Computed properties of SrNi2F6 (P-31m)

The starting structure is a calculated one from the Alexandria database (agm005711350).

HSE06: hybrid DFT (our DFT code), gave the structure
r2SCAN: meta-GGA DFT (our DFT code), relaxed for itself
SevenNet-0: machine-learned potential, relaxed for itself
r2SCAN+rVV10: meta-GGA DFT (our DFT code), at the HSE06 geometry

Computing times, on virtual CPUs of a shared AMD EPYC server
Method | k-points | One run
HSE06 (our DFT code) | 6×6×5 | 55 s on 6 CPUs
HSE06 (VASP) | 3×3×3 | not given
r2SCAN (our DFT code) | 6×6×5 | 58 s on 1 CPU
r2SCAN+rVV10 (our DFT code) | 6×6×5 | 31 s on 1 CPU
SevenNet-0 | n/a | under 1 s on 1 CPU
PBEsol+DMFT (w2dynamics) | 6×8×8 | not given
One run is the wall time to compute the 9-atom cell from scratch, at fixed geometry with those k-points, plus any analysis of its bands, orbitals and charges, which differs between methods. Semilocal runs correct the energies, forces and stresses of HSE06 (VASP) for a coarse k-mesh, and a single run's time leaves them out. DMFT's k-points and times are for primitive cells, which can have fewer atoms, and one run covers its bands and all the iterations of its loop.

Bulk SrNi2F6 was computed with parallel spins. At its relaxed geometry under PBEsol, the lower of two antiparallel starts ends within 15 meV per magnetic atom, so the true order is left open.

{"space_group": "P-31m (No. 162)", "abc_angstrom": [5.275, 5.275, 5.237], "angles": [90, 90, 120], "sites": [["F", "6k", 0, 0.363, 0.2897], ["Ni", "2d", 0.3333, 0.6667, 0.5], ["Sr", "1a", 0, 0, 0]]}

Sr has 6 F at 2.44 Å; Ni has 6 F at 2.01 Å.

Band gap (eV): HSE06 gives 6.33, r2SCAN gives 3.40, r2SCAN+rVV10 gives 3.37
Formation energy (eV/atom): HSE06 gives −3.020, r2SCAN gives −2.903
Spin moment per atom (μB): HSE06 gives 0.44, r2SCAN gives 0.44, r2SCAN+rVV10 gives 0.44
Volume per atom (Å³): HSE06 gives 14.02, r2SCAN gives 13.82, SevenNet-0 gives 14.31
Bulk modulus (GPa): SevenNet-0 gives 72
Shear modulus (GPa): SevenNet-0 gives 25

In HSE06 the valence edge is mainly Ni d; the conduction edge is mainly Ni d. Local-orbital WC in the program SIESTA disagrees on the band gap, giving 1.48 eV. PBEsol in our DFT code disagrees on the band gap, giving 1.49 eV. Dynamical mean-field theory (PBEsol+DMFT in w2dynamics; U = 8.9 eV and J = 0.93 eV on Ni d; a static U of 12 eV on F p) describes the paramagnet at 600 K. Such results depend on U and J, and a gap is typically 0.6 eV off. The paramagnet is an insulator, whose states are 89% Ni d just below the gap and 95% just above. It has a gap of about 7.8 eV and unscreened d moments of up to 1.9 μB.

At 0 K, PBEsol in our DFT code finds no imaginary vibration at the zone centre.